Zr2Ti2CoPt (C2/m)

The starting structure is that of Zr4CoNi (I422), with half of the Zr replaced by Ti and Ni replaced by Pt in one ordered arrangement.

PBEsol: plane-wave DFT (VASP), gave the structure
PET-OMat-S: machine-learned potential, relaxed for itself

Computing times, on virtual CPUs of a shared server
Method | k-points | One run
PBEsol (VASP) | 9×9×9 | 2.6 min on 8 CPUs
PET-OMat-S | n/a | under 1 s on 1 CPU
One run is the wall time to compute the 6-atom cell from scratch, at fixed geometry with those k-points, plus any analysis of its bands, orbitals and charges, which differs between methods.

The density of states is a broadened average over interpolated bands, and can be 20% or more from the value at the Fermi level itself. The properties listed below are for a state with no moment on Co. The k-mesh alone can make changes of about 3% in the density of states, so its trend here is hardly resolved.

The crystal is monoclinic (C2/m). Its primitive cell in extended XYZ format, in Å:
6
Lattice="-2.6507 -2.4941 3.5449 2.6507 -2.4941 3.5449 0 5.2732 0.001" pbc="T T T"
Ti -0.884 -1.247 1.772
Ti -0.884 -3.741 5.317
Co -2.209 -2.494 3.545
Zr 0.442 -1.135 4.46
Zr 0.442 1.42 2.631
Pt -2.209 0.143 3.545

Property | PBEsol | PET-OMat-S
Formation energy (eV/atom) | −0.572 | −0.552
Volume per atom (Å³) | 16.52 | 17.17
Bulk modulus (GPa) | n/a | 142
Density of states at E_F (states/eV per atom) | 0.95 | n/a

It has no band gap in PBEsol, and the states at the Fermi level are mainly Ti d and Zr d.

At 0 K, PET-OMat-S finds no imaginary vibration in a supercell of 48 atoms.